Relaxed structures: Ca2Sn4Se3S3

In Ca2Sn4Se3S3, every Sn atom was replaced by Ge or Pb. Each began in the structure of Ca2Sn4Se3S3, and the atoms and the lattice relaxed within its symmetry.

Ca2Sn4Se3S3 (P2/m), relaxed in PBEsol (our DFT code):
{"group": "P2/m", "cell": {"a": 7.152, "b": 4.128, "c": 10.193, "beta": 90.0}, "sites": [["Ca", "1a", 0, 0, 0], ["Ca", "1e", 0.5, 0.5, 0], ["S", "1c", 0, 0, 0.5], ["S", "2m", 0.333, 0, 0.8408], ["Se", "1h", 0.5, 0.5, 0.5], ["Se", "2n", 0.1664, 0.5, 0.1613], ["Sn", "2m", 0.333, 0, 0.3328], ["Sn", "2n", 0.1668, 0.5, 0.6678]]}

Ca2Sn4Se3S3 (P2/m), relaxed in r2SCAN (our DFT code):
{"group": "P2/m", "cell": {"a": 7.233, "b": 4.175, "c": 10.301, "beta": 90.01}, "sites": [["Ca", "1a", 0, 0, 0], ["Ca", "1e", 0.5, 0.5, 0], ["S", "1c", 0, 0, 0.5], ["S", "2m", 0.3325, 0, 0.8413], ["Se", "1h", 0.5, 0.5, 0.5], ["Se", "2n", 0.1663, 0.5, 0.1615], ["Sn", "2m", 0.3314, 0, 0.3338], ["Sn", "2n", 0.1674, 0.5, 0.6686]]}

Ca2Sn4Se3S3 (P2/m), relaxed in HSE06 (our DFT code):
{"group": "P2/m", "cell": {"a": 7.237, "b": 4.175, "c": 10.299, "beta": 90.01}, "sites": [["Ca", "1a", 0, 0, 0], ["Ca", "1e", 0.5, 0.5, 0], ["S", "1c", 0, 0, 0.5], ["S", "2m", 0.3326, 0, 0.1595], ["Se", "1h", 0.5, 0.5, 0.5], ["Se", "2n", 0.1664, 0.5, 0.8379], ["Sn", "2m", 0.3314, 0, 0.6664], ["Sn", "2n", 0.1675, 0.5, 0.3315]]}

Ca2Sn4Se3S3 (P2/m), relaxed in HISS (our DFT code):
{"group": "P2/m", "cell": {"a": 7.231, "b": 4.169, "c": 10.281, "beta": 90.02}, "sites": [["Ca", "1a", 0, 0, 0], ["Ca", "1e", 0.5, 0.5, 0], ["S", "1c", 0, 0, 0.5], ["S", "2m", 0.3316, 0, 0.1594], ["Se", "1h", 0.5, 0.5, 0.5], ["Se", "2n", 0.1661, 0.5, 0.8369], ["Sn", "2m", 0.3278, 0, 0.6643], ["Sn", "2n", 0.1691, 0.5, 0.3299]]}

Ca2Sn4Se3S3 (P2/m), relaxed in LDA (CP2K):
{"group": "P2/m", "cell": {"a": 7.095, "b": 4.096, "c": 10.099, "beta": 90.0}, "sites": [["Ca", "1a", 0, 0, 0], ["Ca", "1e", 0.5, 0.5, 0], ["S", "1c", 0, 0, 0.5], ["S", "2m", 0.333, 0, 0.8409], ["Se", "1h", 0.5, 0.5, 0.5], ["Se", "2n", 0.1664, 0.5, 0.1617], ["Sn", "2m", 0.3335, 0, 0.333], ["Sn", "2n", 0.1667, 0.5, 0.6673]]}

Ca2Ge4Se3S3 (P2/m), unstable to distortion according to a learned potential, relaxed in r2SCAN (our DFT code):
{"group": "P2/m", "cell": {"a": 6.943, "b": 3.982, "c": 9.821, "beta": 90.12}, "sites": [["Ca", "1a", 0, 0, 0], ["Ca", "1e", 0.5, 0.5, 0], ["Ge", "2m", 0.3119, 0, 0.3514], ["Ge", "2n", 0.1762, 0.5, 0.671], ["S", "1c", 0, 0, 0.5], ["S", "2m", 0.3276, 0, 0.8289], ["Se", "1h", 0.5, 0.5, 0.5], ["Se", "2n", 0.1645, 0.5, 0.1793]]}

Ca2Ge4Se3S3 (P2/m), unstable to distortion according to a learned potential, relaxed in HSE06 (our DFT code):
{"group": "P2/m", "cell": {"a": 6.935, "b": 3.981, "c": 9.816, "beta": 90.06}, "sites": [["Ca", "1a", 0, 0, 0], ["Ca", "1e", 0.5, 0.5, 0], ["Ge", "2m", 0.3154, 0, 0.3493], ["Ge", "2n", 0.1747, 0.5, 0.6692], ["S", "1c", 0, 0, 0.5], ["S", "2m", 0.3283, 0, 0.8277], ["Se", "1h", 0.5, 0.5, 0.5], ["Se", "2n", 0.1649, 0.5, 0.1796]]}

Ca2Ge4Se3S3 (P2/m), unstable to distortion according to a learned potential, relaxed in HISS (our DFT code):
{"group": "P2/m", "cell": {"a": 6.951, "b": 3.975, "c": 9.826, "beta": 90.1}, "sites": [["Ca", "1a", 0, 0, 0], ["Ca", "1e", 0.5, 0.5, 0], ["Ge", "2m", 0.3069, 0, 0.3537], ["Ge", "2n", 0.1787, 0.5, 0.6739], ["S", "1c", 0, 0, 0.5], ["S", "2m", 0.3255, 0, 0.8294], ["Se", "1h", 0.5, 0.5, 0.5], ["Se", "2n", 0.1638, 0.5, 0.1802]]}

Ca2Ge4Se3S3 (P2/m), unstable to distortion according to a learned potential, relaxed in LDA (CP2K):
{"group": "P2/m", "cell": {"a": 6.775, "b": 3.91, "c": 9.64, "beta": 90.01}, "sites": [["Ca", "1a", 0, 0, 0], ["Ca", "1e", 0.5, 0.5, 0], ["Ge", "2m", 0.3326, 0, 0.6589], ["Ge", "2n", 0.1672, 0.5, 0.3396], ["S", "1c", 0, 0, 0.5], ["S", "2m", 0.3327, 0, 0.1752], ["Se", "1h", 0.5, 0.5, 0.5], ["Se", "2n", 0.1661, 0.5, 0.8214]]}

Ca2Pb4Se3S3 (P2/m), relaxed in r2SCAN (our DFT code):
{"group": "P2/m", "cell": {"a": 7.335, "b": 4.235, "c": 10.469, "beta": 90.0}, "sites": [["Ca", "1a", 0, 0, 0], ["Ca", "1e", 0.5, 0.5, 0], ["Pb", "2m", 0.3331, 0, 0.3294], ["Pb", "2n", 0.1666, 0.5, 0.6707], ["S", "1c", 0, 0, 0.5], ["S", "2m", 0.333, 0, 0.8461], ["Se", "1h", 0.5, 0.5, 0.5], ["Se", "2n", 0.1665, 0.5, 0.1556]]}

Ca2Pb4Se3S3 (P2/m), relaxed in HSE06 (our DFT code):
{"group": "P2/m", "cell": {"a": 7.338, "b": 4.235, "c": 10.458, "beta": 90.01}, "sites": [["Ca", "1a", 0, 0, 0], ["Ca", "1e", 0.5, 0.5, 0], ["Pb", "2m", 0.3329, 0, 0.6703], ["Pb", "2n", 0.1668, 0.5, 0.3294], ["S", "1c", 0, 0, 0.5], ["S", "2m", 0.333, 0, 0.1548], ["Se", "1h", 0.5, 0.5, 0.5], ["Se", "2n", 0.1665, 0.5, 0.8437]]}

Ca2Pb4Se3S3 (P2/m), relaxed in HISS (our DFT code):
{"group": "P2/m", "cell": {"a": 7.323, "b": 4.226, "c": 10.428, "beta": 90.01}, "sites": [["Ca", "1a", 0, 0, 0], ["Ca", "1e", 0.5, 0.5, 0], ["Pb", "2m", 0.3327, 0, 0.6699], ["Pb", "2n", 0.1668, 0.5, 0.3296], ["S", "1c", 0, 0, 0.5], ["S", "2m", 0.3329, 0, 0.1555], ["Se", "1h", 0.5, 0.5, 0.5], ["Se", "2n", 0.1665, 0.5, 0.8429]]}

Ca2Pb4Se3S3 (P2/m), relaxed in LDA (CP2K):
{"group": "P2/m", "cell": {"a": 7.164, "b": 4.137, "c": 10.198, "beta": 90.0}, "sites": [["Ca", "1a", 0, 0, 0], ["Ca", "1e", 0.5, 0.5, 0], ["Pb", "2m", 0.3334, 0, 0.3305], ["Pb", "2n", 0.1667, 0.5, 0.6697], ["S", "1c", 0, 0, 0.5], ["S", "2m", 0.333, 0, 0.845], ["Se", "1h", 0.5, 0.5, 0.5], ["Se", "2n", 0.1664, 0.5, 0.1571]]}

Ca2Ge4Se3S3 (P2/m), held on the lattice of Ca2Sn4Se3S3, relaxed in PBEsol (our DFT code):
{"group": "P2/m", "cell": {"a": 7.151, "b": 4.128, "c": 10.193, "beta": 90.0}, "sites": [["Ca", "1a", 0, 0, 0], ["Ca", "1e", 0.5, 0.5, 0], ["Ge", "2m", 0.2972, 0, 0.3624], ["Ge", "2n", 0.1796, 0.5, 0.684], ["S", "1c", 0, 0, 0.5], ["S", "2m", 0.3191, 0, 0.8348], ["Se", "1h", 0.5, 0.5, 0.5], ["Se", "2n", 0.1614, 0.5, 0.1821]]}

Ca2Ge4Se3S3 (P2/m), held on the lattice of Ca2Sn4Se3S3, relaxed in r2SCAN (our DFT code):
{"group": "P2/m", "cell": {"a": 7.232, "b": 4.174, "c": 10.3, "beta": 90.01}, "sites": [["Ca", "1a", 0, 0, 0], ["Ca", "1e", 0.5, 0.5, 0], ["Ge", "2m", 0.2927, 0, 0.375], ["Ge", "2n", 0.1728, 0.5, 0.6996], ["S", "1c", 0, 0, 0.5], ["S", "2m", 0.3157, 0, 0.8409], ["Se", "1h", 0.5, 0.5, 0.5], ["Se", "2n", 0.1572, 0.5, 0.1797]]}

Ca2Ge4Se3S3 (P2/m), held on the lattice of Ca2Sn4Se3S3, relaxed in HSE06 (our DFT code):
{"group": "P2/m", "cell": {"a": 7.236, "b": 4.174, "c": 10.298, "beta": 90.01}, "sites": [["Ca", "1a", 0, 0, 0], ["Ca", "1e", 0.5, 0.5, 0], ["Ge", "2m", 0.2929, 0, 0.6267], ["Ge", "2n", 0.1731, 0.5, 0.3027], ["S", "1c", 0, 0, 0.5], ["S", "2m", 0.3146, 0, 0.1598], ["Se", "1h", 0.5, 0.5, 0.5], ["Se", "2n", 0.1573, 0.5, 0.8186]]}

Ca2Ge4Se3S3 (P2/m), held on the lattice of Ca2Sn4Se3S3, relaxed in HISS (our DFT code):
{"group": "P2/m", "cell": {"a": 7.228, "b": 4.169, "c": 10.277, "beta": 90.02}, "sites": [["Ca", "1a", 0, 0, 0], ["Ca", "1e", 0.5, 0.5, 0], ["Ge", "2m", 0.293, 0, 0.6234], ["Ge", "2n", 0.1701, 0.5, 0.2995], ["S", "1c", 0, 0, 0.5], ["S", "2m", 0.3137, 0, 0.1588], ["Se", "1h", 0.5, 0.5, 0.5], ["Se", "2n", 0.1549, 0.5, 0.819]]}

Ca2Ge4Se3S3 (P2/m), held on the lattice of Ca2Sn4Se3S3, relaxed in LDA (CP2K):
{"group": "P2/m", "cell": {"a": 7.095, "b": 4.096, "c": 10.1, "beta": 90.0}, "sites": [["Ca", "1a", 0, 0, 0], ["Ca", "1e", 0.5, 0.5, 0], ["Ge", "2m", 0.3029, 0, 0.3572], ["Ge", "2n", 0.1786, 0.5, 0.6775], ["S", "1c", 0, 0, 0.5], ["S", "2m", 0.3221, 0, 0.8327], ["Se", "1h", 0.5, 0.5, 0.5], ["Se", "2n", 0.1627, 0.5, 0.1813]]}
